Computed properties of Mg4Pd5Cu (P4/mmm)

The starting structure is a calculated one from the Alexandria database (agm003642920).

r2SCAN: meta-GGA DFT (our DFT code), gave the structure
PBEsol: plane-wave DFT (our DFT code), relaxed for itself
MACE-MPA-0: machine-learned potential, relaxed for itself
HSE12: hybrid DFT (our DFT code), at the r2SCAN geometry

Computing times, on virtual CPUs of a shared AMD EPYC server
Method | k-points | One run
r2SCAN (our DFT code) | 10×10×2 | 50 s on 1 CPU
r2SCAN (VASP) | 10×10×2 | not given
PBEsol (our DFT code) | 10×10×2 | 39 s on 1 CPU
HSE06 (our DFT code) | 10×10×2 | 38 s on 6 CPUs
HSE12 (our DFT code) | 10×10×2 | 37 s on 6 CPUs
MACE-MPA-0 | n/a | under 1 s on 1 CPU
One run is the wall time to compute the 10-atom cell from scratch, at fixed geometry with those k-points, plus any analysis of its bands, orbitals and charges, which differs between methods.

HSE12 tends to make a metal's bands too wide and its moments too large, so a GGA is often nearer to measurement. HSE12 is a refit of the screened hybrid HSE06, with more exact exchange. The density of states is a broadened average over interpolated bands, and can be 20% or more from the value at the Fermi level itself.

Formation energy (eV/atom): r2SCAN gives −0.619, PBEsol gives −0.594, MACE-MPA-0 gives −0.631
Volume per atom (Å³): r2SCAN gives 15.12, PBEsol gives 14.93, MACE-MPA-0 gives 15.52
Density of states at E_F (states/eV per atom): r2SCAN gives 0.28, PBEsol gives 0.29, HSE12 gives 0.21
Highest phonon at Γ (cm⁻¹): PBEsol gives 323, MACE-MPA-0 gives 281

It has no band gap in r2SCAN. It has none in HSE06 or HSE12 either. The force field EAM has no result, as it relaxes the parent to another structure.

At 0 K, PBEsol finds it unstable against strain.

Tetragonal, P4/mmm (No. 123), with a = 3.171 Å, c = 15.044 Å
Mg 2g (0, 0, 0.1028), 2g (0, 0, 0.3096)
Cu 1b (0, 0, 1/2)
Pd 1c (1/2, 1/2, 0), 2h (1/2, 1/2, 0.2050), 2h (1/2, 1/2, 0.4080)